Relaxed structures: Pb2STe

In Pb2STe at 3 GPa, every Pb atom was replaced by Ge, Sn or Hg. Each began in the structure of Pb2STe, and the atoms and the lattice relaxed at 3 GPa within its symmetry.

Pb2STe (P4/nmm), at 3 GPa, relaxed in LDA (CP2K):
{"group": "P4/nmm", "origin": 2, "cell": {"a": 4.258, "c": 11.939}, "sites": [["Pb", "2c", 0.25, 0.25, 0.1168], ["Pb", "2c", 0.25, 0.25, 0.6442], ["S", "2c", 0.25, 0.25, 0.8797], ["Te", "2c", 0.25, 0.25, 0.3776]]}

Ge2STe (P4/nmm), at 3 GPa, relaxed in r2SCAN (VASP):
{"group": "P4/nmm", "origin": 2, "cell": {"a": 3.993, "c": 11.294}, "sites": [["Ge", "2c", 0.25, 0.25, 0.1237], ["Ge", "2c", 0.25, 0.25, 0.6569], ["S", "2c", 0.25, 0.25, 0.8733], ["Te", "2c", 0.25, 0.25, 0.3717]]}

Ge2STe (P4/nmm), at 3 GPa, relaxed in PBEsol (VASP):
{"group": "P4/nmm", "origin": 2, "cell": {"a": 3.949, "c": 11.078}, "sites": [["Ge", "2c", 0.25, 0.25, 0.1179], ["Ge", "2c", 0.25, 0.25, 0.6511], ["S", "2c", 0.25, 0.25, 0.8778], ["Te", "2c", 0.25, 0.25, 0.3754]]}

Ge2STe (P4/nmm), at 3 GPa, relaxed in LDA (CP2K):
{"group": "P4/nmm", "origin": 2, "cell": {"a": 3.929, "c": 11.023}, "sites": [["Ge", "2c", 0.25, 0.25, 0.1173], ["Ge", "2c", 0.25, 0.25, 0.652], ["S", "2c", 0.25, 0.25, 0.8777], ["Te", "2c", 0.25, 0.25, 0.3741]]}

Sn2STe (P4/nmm), at 3 GPa, relaxed in r2SCAN (VASP):
{"group": "P4/nmm", "origin": 2, "cell": {"a": 4.261, "c": 11.925}, "sites": [["S", "2c", 0.25, 0.25, 0.877], ["Sn", "2c", 0.25, 0.25, 0.1155], ["Sn", "2c", 0.25, 0.25, 0.6443], ["Te", "2c", 0.25, 0.25, 0.3747]]}

Sn2STe (P4/nmm), at 3 GPa, relaxed in PBEsol (VASP):
{"group": "P4/nmm", "origin": 2, "cell": {"a": 4.211, "c": 11.798}, "sites": [["S", "2c", 0.25, 0.25, 0.8784], ["Sn", "2c", 0.25, 0.25, 0.1157], ["Sn", "2c", 0.25, 0.25, 0.6451], ["Te", "2c", 0.25, 0.25, 0.3774]]}

Sn2STe (P4/nmm), at 3 GPa, relaxed in LDA (CP2K):
{"group": "P4/nmm", "origin": 2, "cell": {"a": 4.184, "c": 11.726}, "sites": [["S", "2c", 0.25, 0.25, 0.8775], ["Sn", "2c", 0.25, 0.25, 0.1156], ["Sn", "2c", 0.25, 0.25, 0.6448], ["Te", "2c", 0.25, 0.25, 0.3761]]}

Hg2STe (P4/nmm), at 3 GPa, relaxed in r2SCAN (VASP):
{"group": "P4/nmm", "origin": 2, "cell": {"a": 4.101, "c": 11.462}, "sites": [["Hg", "2c", 0.25, 0.25, 0.1107], ["Hg", "2c", 0.25, 0.25, 0.6431], ["S", "2c", 0.25, 0.25, 0.8897], ["Te", "2c", 0.25, 0.25, 0.3596]]}

Hg2STe (P4/nmm), at 3 GPa, relaxed in LDA (CP2K):
{"group": "P4/nmm", "origin": 2, "cell": {"a": 4.031, "c": 11.211}, "sites": [["Hg", "2c", 0.25, 0.25, 0.1112], ["Hg", "2c", 0.25, 0.25, 0.6408], ["S", "2c", 0.25, 0.25, 0.887], ["Te", "2c", 0.25, 0.25, 0.3629]]}
